Relaxed structures: WMoGe2Si2

In WMoGe2Si2, every Mo atom was replaced by Zr or Nb. Each began in the structure of WMoGe2Si2, and the atoms and the lattice relaxed within its symmetry.

WMoGe2Si2 (Amm2), relaxed in PBE (GPAW):
{"group": "Amm2", "cell": {"a": 9.289, "b": 4.644, "c": 8.077}, "sites": [["Ge", "2a", 0, 0, 0.6679], ["Ge", "2b", 0.5, 0, 0.3331], ["Ge", "4c", 0.2458, 0, 0.1644], ["Mo", "2a", 0, 0, 0.9968], ["Mo", "2b", 0.5, 0, 0.995], ["Si", "2a", 0, 0, 0.3415], ["Si", "2b", 0.5, 0, 0.6613], ["Si", "4c", 0.2545, 0, 0.8373], ["W", "4c", 0.2502, 0, 0.5005]]}

WMoGe2Si2 (Amm2), relaxed in LDA (VASP):
{"group": "Amm2", "cell": {"a": 9.168, "b": 4.583, "c": 7.976}, "sites": [["Ge", "2a", 0, 0, 0.6674], ["Ge", "2b", 0.5, 0, 0.3336], ["Ge", "4c", 0.2462, 0, 0.1642], ["Mo", "2a", 0, 0, 0.997], ["Mo", "2b", 0.5, 0, 0.9953], ["Si", "2a", 0, 0, 0.341], ["Si", "2b", 0.5, 0, 0.6617], ["Si", "4c", 0.254, 0, 0.8373], ["W", "4c", 0.2502, 0, 0.5005]]}

WMoGe2Si2 (Amm2), relaxed in r2SCAN (VASP):
{"group": "Amm2", "cell": {"a": 9.243, "b": 4.621, "c": 7.995}, "sites": [["Ge", "2a", 0, 0, 0.6673], ["Ge", "2b", 0.5, 0, 0.3338], ["Ge", "4c", 0.2462, 0, 0.164], ["Mo", "2a", 0, 0, 0.9973], ["Mo", "2b", 0.5, 0, 0.9954], ["Si", "2a", 0, 0, 0.3413], ["Si", "2b", 0.5, 0, 0.6612], ["Si", "4c", 0.2541, 0, 0.8374], ["W", "4c", 0.2502, 0, 0.5004]]}

WZrGe2Si2 (Amm2), relaxed in PBE (GPAW):
{"group": "Amm2", "cell": {"a": 9.481, "b": 4.768, "c": 8.431}, "sites": [["Ge", "2a", 0, 0, 0.6692], ["Ge", "2b", 0.5, 0, 0.3322], ["Ge", "4c", 0.2464, 0, 0.1672], ["Si", "2a", 0, 0, 0.336], ["Si", "2b", 0.5, 0, 0.6667], ["Si", "4c", 0.254, 0, 0.8327], ["W", "4c", 0.2501, 0, 0.4997], ["Zr", "2a", 0, 0, 0.997], ["Zr", "2b", 0.5, 0, 0.9995]]}

WZrGe2Si2 (Amm2), relaxed in LDA (VASP):
{"group": "Amm2", "cell": {"a": 9.349, "b": 4.705, "c": 8.318}, "sites": [["Ge", "2a", 0, 0, 0.6687], ["Ge", "2b", 0.5, 0, 0.3329], ["Ge", "4c", 0.2467, 0, 0.1671], ["Si", "2a", 0, 0, 0.3359], ["Si", "2b", 0.5, 0, 0.6669], ["Si", "4c", 0.2537, 0, 0.8324], ["W", "4c", 0.25, 0, 0.4999], ["Zr", "2a", 0, 0, 0.9973], ["Zr", "2b", 0.5, 0, 0.9997]]}

WZrGe2Si2 (Amm2), relaxed in r2SCAN (VASP):
{"group": "Amm2", "cell": {"a": 9.441, "b": 4.753, "c": 8.367}, "sites": [["Ge", "2a", 0, 0, 0.669], ["Ge", "2b", 0.5, 0, 0.3327], ["Ge", "4c", 0.2466, 0, 0.1675], ["Si", "2a", 0, 0, 0.3355], ["Si", "2b", 0.5, 0, 0.6673], ["Si", "4c", 0.2539, 0, 0.8319], ["W", "4c", 0.25, 0, 0.4999], ["Zr", "2a", 0, 0, 0.9973], ["Zr", "2b", 0.5, 0, 0.9997]]}

WNbGe2Si2 (Amm2), relaxed in PBE (GPAW):
{"group": "Amm2", "cell": {"a": 9.384, "b": 4.692, "c": 8.212}, "sites": [["Ge", "2a", 0, 0, 0.6675], ["Ge", "2b", 0.5, 0, 0.3335], ["Ge", "4c", 0.2465, 0, 0.1648], ["Nb", "2a", 0, 0, 0.997], ["Nb", "2b", 0.5, 0, 0.9977], ["Si", "2a", 0, 0, 0.3394], ["Si", "2b", 0.5, 0, 0.6629], ["Si", "4c", 0.2538, 0, 0.8365], ["W", "4c", 0.2501, 0, 0.4997]]}

WNbGe2Si2 (Amm2), relaxed in LDA (VASP):
{"group": "Amm2", "cell": {"a": 9.27, "b": 4.635, "c": 8.115}, "sites": [["Ge", "2a", 0, 0, 0.6669], ["Ge", "2b", 0.5, 0, 0.3342], ["Ge", "4c", 0.2468, 0, 0.1647], ["Nb", "2a", 0, 0, 0.9973], ["Nb", "2b", 0.5, 0, 0.998], ["Si", "2a", 0, 0, 0.3391], ["Si", "2b", 0.5, 0, 0.6631], ["Si", "4c", 0.2535, 0, 0.8361], ["W", "4c", 0.2501, 0, 0.4999]]}

WNbGe2Si2 (Amm2), relaxed in r2SCAN (VASP):
{"group": "Amm2", "cell": {"a": 9.339, "b": 4.669, "c": 8.14}, "sites": [["Ge", "2a", 0, 0, 0.6671], ["Ge", "2b", 0.5, 0, 0.3341], ["Ge", "4c", 0.2469, 0, 0.1646], ["Nb", "2a", 0, 0, 0.9974], ["Nb", "2b", 0.5, 0, 0.9978], ["Si", "2a", 0, 0, 0.3391], ["Si", "2b", 0.5, 0, 0.6631], ["Si", "4c", 0.2535, 0, 0.8362], ["W", "4c", 0.2501, 0, 0.4999]]}

WZrGe2Si2 (Amm2), held on the lattice of WMoGe2Si2, relaxed in PBE (GPAW):
{"group": "Amm2", "cell": {"a": 9.289, "b": 4.644, "c": 8.077}, "sites": [["Ge", "2a", 0, 0, 0.669], ["Ge", "2b", 0.5, 0, 0.3325], ["Ge", "4c", 0.2465, 0, 0.168], ["Si", "2a", 0, 0, 0.3345], ["Si", "2b", 0.5, 0, 0.668], ["Si", "4c", 0.254, 0, 0.8313], ["W", "4c", 0.2501, 0, 0.5001], ["Zr", "2a", 0, 0, 0.9975], ["Zr", "2b", 0.5, 0, 0.9999]]}

WZrGe2Si2 (Amm2), held on the lattice of WMoGe2Si2, relaxed in LDA (VASP):
{"group": "Amm2", "cell": {"a": 9.168, "b": 4.583, "c": 7.976}, "sites": [["Ge", "2a", 0, 0, 0.6686], ["Ge", "2b", 0.5, 0, 0.333], ["Ge", "4c", 0.2467, 0, 0.1678], ["Si", "2a", 0, 0, 0.3345], ["Si", "2b", 0.5, 0, 0.6681], ["Si", "4c", 0.2538, 0, 0.8311], ["W", "4c", 0.25, 0, 0.5001], ["Zr", "2a", 0, 0, 0.9976], ["Zr", "2b", 0.5, 0, 0.0001]]}

WZrGe2Si2 (Amm2), held on the lattice of WMoGe2Si2, relaxed in r2SCAN (VASP):
{"group": "Amm2", "cell": {"a": 9.243, "b": 4.621, "c": 7.995}, "sites": [["Ge", "2a", 0, 0, 0.6689], ["Ge", "2b", 0.5, 0, 0.3327], ["Ge", "4c", 0.2466, 0, 0.1683], ["Si", "2a", 0, 0, 0.3343], ["Si", "2b", 0.5, 0, 0.6681], ["Si", "4c", 0.2539, 0, 0.8306], ["W", "4c", 0.25, 0, 0.5002], ["Zr", "2a", 0, 0, 0.9978], ["Zr", "2b", 0.5, 0, 0]]}
